Relaxed structures: MnFeIr2Co2Ga2

In MnFeIr2Co2Ga2, one Fe atom in 4 was replaced by Cr or Ru. All runs used one cell of 32 atoms, in which the atoms and the lattice relaxed.

MnFeIr2Co2Ga2 (P-4m2), spin-polarized, relaxed in PBEsol:
{"group": "P-4m2", "cell": {"a": 4.142, "c": 5.841}, "sites": [["Co", "2g", 0, 0.5, 0.7448], ["Fe", "1c", 0.5, 0.5, 0.5], ["Ga", "1b", 0.5, 0.5, 0], ["Ga", "1d", 0, 0, 0.5], ["Ir", "2g", 0, 0.5, 0.2506], ["Mn", "1a", 0, 0, 0]]}

Cr substituting for Fe in MnFeIr2Co2Ga2 (P-4m2), 1 in 4, spin-polarized, relaxed in PBEsol:
{"group": "I-4m2", "cell": {"a": 8.273, "c": 11.723}, "sites": [["Co", "8i", 0, 0.2474, 0.1262], ["Co", "8i", 0, 0.2492, 0.6273], ["Cr", "2c", 0, 0.5, 0.25], ["Fe", "2d", 0, 0.5, 0.75], ["Fe", "4e", 0, 0, 0.25], ["Ga", "2a", 0, 0, 0], ["Ga", "2b", 0, 0, 0.5], ["Ga", "4f", 0, 0.5, 0.0004], ["Ga", "8h", 0.2492, 0.2508, 0.25], ["Ir", "8i", 0, 0.2505, 0.8747], ["Ir", "8i", 0, 0.2515, 0.3746], ["Mn", "8g", 0.2499, 0.2499, 0.5]]}

Cr substituting for Fe in MnFeIr2Co2Ga2 (P-4m2), 1 in 4, spin-polarized, relaxed in r2SCAN:
{"group": "I-4m2", "cell": {"a": 8.336, "c": 11.827}, "sites": [["Co", "8i", 0, 0.2477, 0.1268], ["Co", "8i", 0, 0.2495, 0.6276], ["Cr", "2c", 0, 0.5, 0.25], ["Fe", "2d", 0, 0.5, 0.75], ["Fe", "4e", 0, 0, 0.2499], ["Ga", "2a", 0, 0, 0], ["Ga", "2b", 0, 0, 0.5], ["Ga", "4f", 0, 0.5, 0.0008], ["Ga", "8h", 0.249, 0.251, 0.25], ["Ir", "8i", 0, 0.2503, 0.8737], ["Ir", "8i", 0, 0.2507, 0.3737], ["Mn", "8g", 0.25, 0.25, 0]]}

Ru substituting for Fe in MnFeIr2Co2Ga2 (P-4m2), 1 in 4, spin-polarized, relaxed in PBEsol:
{"group": "I-4m2", "cell": {"a": 8.302, "c": 11.747}, "sites": [["Co", "8i", 0, 0.2467, 0.1263], ["Co", "8i", 0, 0.2495, 0.6273], ["Fe", "2d", 0, 0.5, 0.75], ["Fe", "4e", 0, 0, 0.2498], ["Ga", "2a", 0, 0, 0], ["Ga", "2b", 0, 0, 0.5], ["Ga", "4f", 0, 0.5, 0.5002], ["Ga", "8h", 0.2497, 0.2503, 0.75], ["Ir", "8i", 0, 0.2475, 0.376], ["Ir", "8i", 0, 0.2505, 0.8745], ["Mn", "8g", 0.2499, 0.2499, 0], ["Ru", "2c", 0, 0.5, 0.25]]}

Ru substituting for Fe in MnFeIr2Co2Ga2 (P-4m2), 1 in 4, spin-polarized, relaxed in r2SCAN:
{"group": "I-4m2", "cell": {"a": 8.369, "c": 11.851}, "sites": [["Co", "8i", 0, 0.2472, 0.1268], ["Co", "8i", 0, 0.2492, 0.6274], ["Fe", "2d", 0, 0.5, 0.75], ["Fe", "4e", 0, 0, 0.25], ["Ga", "2a", 0, 0, 0], ["Ga", "2b", 0, 0, 0.5], ["Ga", "4f", 0, 0.5, 0.5009], ["Ga", "8h", 0.2491, 0.2509, 0.75], ["Ir", "8i", 0, 0.2483, 0.3746], ["Ir", "8i", 0, 0.2504, 0.8735], ["Mn", "8g", 0.25, 0.25, 0.5], ["Ru", "2c", 0, 0.5, 0.25]]}
